Relaxed structures: Zn2NCl

Films of Zn2NCl with (010) faces were cut to different thicknesses. Each has the bulk's composition, and bare surfaces. Indices refer to the conventional cell of the ordered crystal (Pna21). The in-plane lattice was held at the bulk's, and all atoms relaxed.

Zn2NCl (Pna21), relaxed in PBEsol (Quantum ESPRESSO):
{"group": "Pna2_1", "cell": {"a": 6.094, "b": 7.253, "c": 5.882}, "sites": [["Cl", "4a", 0.086, 0.8785, 0.905], ["N", "4a", 0.0813, 0.3723, 0.9018], ["Zn", "4a", 0.0287, 0.4511, 0.1993], ["Zn", "4a", 0.1154, 0.8284, 0.3498]]}

The (010) surface of Zn2NCl (Pna21), 3.6 Å film, relaxed in PBEsol (Quantum ESPRESSO):
8
Lattice="5.8841 0 0 0 6.0948 0 0 0 15.491" pbc="T T F"
Cl 3.326 3.568 6.617
N 0.471 5.572 6.83
Zn 1.088 3.889 7.232
Zn 4.79 5.863 7.706
Zn 1.848 0.232 7.785
Zn 4.03 2.206 8.259
N 3.413 0.523 8.661
Cl 0.384 2.526 8.874

The (010) surface of Zn2NCl (Pna21), 7.3 Å film, relaxed in PBEsol (Quantum ESPRESSO):
16
Lattice="5.8841 0 0 0 6.0948 0 0 0 19.1289" pbc="T T F"
N 0.567 5.625 6.623
Cl 3.294 3.322 6.862
Zn 1.064 3.903 7.075
Zn 4.945 6.079 7.526
Zn 1.934 0.248 7.62
N 3.505 0.494 8.586
Cl 0.445 2.383 8.604
Zn 3.594 2.326 9.084
Zn 3.594 5.373 10.045
N 3.505 3.541 10.543
Cl 0.445 5.43 10.525
Zn 1.934 3.295 11.509
Zn 4.945 3.032 11.603
Zn 1.064 0.856 12.054
Cl 3.294 0.275 12.267
N 0.567 2.577 12.506

The (010) surface of Zn2NCl (Pna21), 10.9 Å film, relaxed in PBEsol (Quantum ESPRESSO):
24
Lattice="5.8841 0 0 0 6.0948 0 0 0 22.7669" pbc="T T F"
N 0.647 5.619 6.608
Cl 3.3 3.224 6.709
Zn 1.135 3.889 7.047
Zn 5.037 6.074 7.522
Zn 2.034 0.211 7.589
N 3.588 0.49 8.553
Cl 0.467 2.433 8.652
Zn 3.648 2.349 8.963
Zn 3.666 5.409 10.071
N 3.388 3.551 10.412
Cl 0.425 5.518 10.647
Zn 1.688 3.221 11.12
Zn 4.63 2.874 11.647
Cl 3.367 0.577 12.12
N 0.446 2.544 12.355
Zn 0.724 0.685 12.696
Zn 0.706 3.746 13.804
Cl 3.41 3.662 14.115
N 0.646 5.605 14.214
Zn 2.095 0.021 15.245
Zn 4.976 5.884 15.178
Zn 4.077 2.206 15.72
Cl 0.358 2.871 16.058
N 3.589 0.476 16.159
